SbAlSeTe2 (R3m)

This crystal was modelled from SbGaSeTe2 (R3m; itself made from Sb2SeTe2 by substitution) by replacing Ga by Al.

Method
VASP relaxed the cell in PBE+D3(BJ), with PBE PAW potentials (Al, Se, Sb, Te), a 450 eV cutoff, Gaussian smearing of 0.1 eV.

Computing times, on virtual CPUs of a shared server
Method | k-points | One run
PBE+D3(BJ) (VASP) | 10×10×10 | 1.8 min on 1 CPU
One run is the wall time to compute the 5-atom cell from scratch, at fixed geometry with those k-points, plus any analysis of its bands, orbitals and charges, which differs between methods.

The density of states is a broadened average over interpolated bands, and can be 20% or more from the value at the Fermi level itself. The orbitals' densities at the program's own Fermi level add up to more than the PBE+D3(BJ) density of states. Two such values in three are over 10% too low, and some by half.

Structure
data_SbAlSeTe2
_symmetry_space_group_name_H-M 'R3m'
_symmetry_Int_Tables_number 160
_cell_length_a 4.008
_cell_length_b 4.008
_cell_length_c 28.919
_cell_angle_alpha 90
_cell_angle_beta 90
_cell_angle_gamma 120
loop_
_atom_site_label
_atom_site_fract_x
_atom_site_fract_y
_atom_site_fract_z
Al1 0 0 0.1059
Se1 0 0 0.4907
Sb1 0 0 0.8925
Te1 0 0 0.7229
Te2 0 0 0.288

Properties
Formation energy (eV/atom): PBE+D3(BJ) gives −0.318
Volume per atom (Å³): PBE+D3(BJ) gives 26.82
Density of states at E_F (states/eV per atom): PBE+D3(BJ) gives 0.04

It has no band gap in PBE+D3(BJ).